Relaxed structures: LiNbO2

In LiNbO2, a fraction x of the O atoms was replaced by S. Every composition used one cell of 16 atoms with 8 of these sites, and the atoms and the lattice relaxed.

LiNbO2 (P63/mmc), relaxed in r2SCAN (VASP):
{"group": "P6_3/mmc", "cell": {"a": 2.902, "c": 10.422}, "sites": [["Li", "2a", 0, 0, 0], ["Nb", "2d", "1/3", "2/3", 0.75], ["O", "4f", "1/3", "2/3", 0.1229]]}

Li4Nb4SO7 (Cm), relaxed in PBEsol (VASP):
{"group": "Cm", "cell": {"a": 22.34, "b": 2.946, "c": 5.09, "beta": 101.71}, "sites": [["Li", "2a", 0.0006, 0, 0.0075], ["Li", "2a", 0.0016, 0.5, 0.5087], ["Li", "2a", 0.2261, 0.5, 0.6925], ["Li", "2a", 0.2578, 0, 0.1865], ["Nb", "2a", 0.1203, 0, 0.4464], ["Nb", "2a", 0.1207, 0.5, 0.9504], ["Nb", "2a", 0.3841, 0, 0.0764], ["Nb", "2a", 0.3846, 0.5, 0.5654], ["O", "2a", 0.0611, 0.5, 0.2284], ["O", "2a", 0.0615, 0, 0.7299], ["O", "2a", 0.1795, 0.5, 0.332], ["O", "2a", 0.181, 0, 0.8386], ["O", "2a", 0.3254, 0.5, 0.1873], ["O", "2a", 0.4436, 0, 0.7943], ["O", "2a", 0.4449, 0.5, 0.2871], ["S", "2a", 0.3073, 0, 0.6686]]}

LiNbSO (C2/m), unstable to distortion according to a learned potential, relaxed in PBEsol (VASP):
{"group": "C2/m", "cell": {"a": 25.033, "b": 3.099, "c": 5.356, "beta": 95.42}, "sites": [["Li", "2a", 0, 0, 0], ["Li", "2d", 0, 0.5, 0.5], ["Li", "4i", 0.2237, 0.5, 0.7214], ["Nb", "4i", 0.1244, 0.5, 0.898], ["Nb", "4i", 0.1245, 0, 0.3905], ["O", "4i", 0.0762, 0.5, 0.2005], ["O", "4i", 0.1717, 0, 0.7416], ["S", "4i", 0.0577, 0, 0.7019], ["S", "4i", 0.1939, 0.5, 0.2579]]}

Li4Nb4S7O (Cm), relaxed in PBEsol (VASP):
{"group": "Cm", "cell": {"a": 26.0, "b": 3.262, "c": 5.678, "beta": 101.95}, "sites": [["Li", "2a", 0.0003, 0, 0.9999], ["Li", "2a", 0.0015, 0.5, 0.4927], ["Li", "2a", 0.2299, 0.5, 0.783], ["Li", "2a", 0.2552, 0, 0.2733], ["Nb", "2a", 0.1297, 0, 0.4638], ["Nb", "2a", 0.1299, 0.5, 0.9409], ["Nb", "2a", 0.374, 0.5, 0.543], ["Nb", "2a", 0.3754, 0, 0.0426], ["O", "2a", 0.1779, 0, 0.8247], ["S", "2a", 0.0662, 0, 0.7298], ["S", "2a", 0.0691, 0.5, 0.2235], ["S", "2a", 0.1918, 0.5, 0.3433], ["S", "2a", 0.3122, 0, 0.6579], ["S", "2a", 0.3126, 0.5, 0.1436], ["S", "2a", 0.437, 0, 0.7665], ["S", "2a", 0.4374, 0.5, 0.2715]]}

LiNbS2 (P63/mmc), relaxed in r2SCAN (VASP):
{"group": "P6_3/mmc", "cell": {"a": 3.367, "c": 12.904}, "sites": [["Li", "2a", 0, 0, 0], ["Nb", "2d", "1/3", "2/3", 0.75], ["S", "4f", "1/3", "2/3", 0.1279]]}

LiNbS2 (P63/mmc), relaxed in PBEsol (VASP):
{"group": "P6_3/mmc", "cell": {"a": 3.328, "c": 12.833}, "sites": [["Li", "2a", 0, 0, 0], ["Nb", "2d", "1/3", "2/3", 0.75], ["S", "4f", "1/3", "2/3", 0.1278]]}
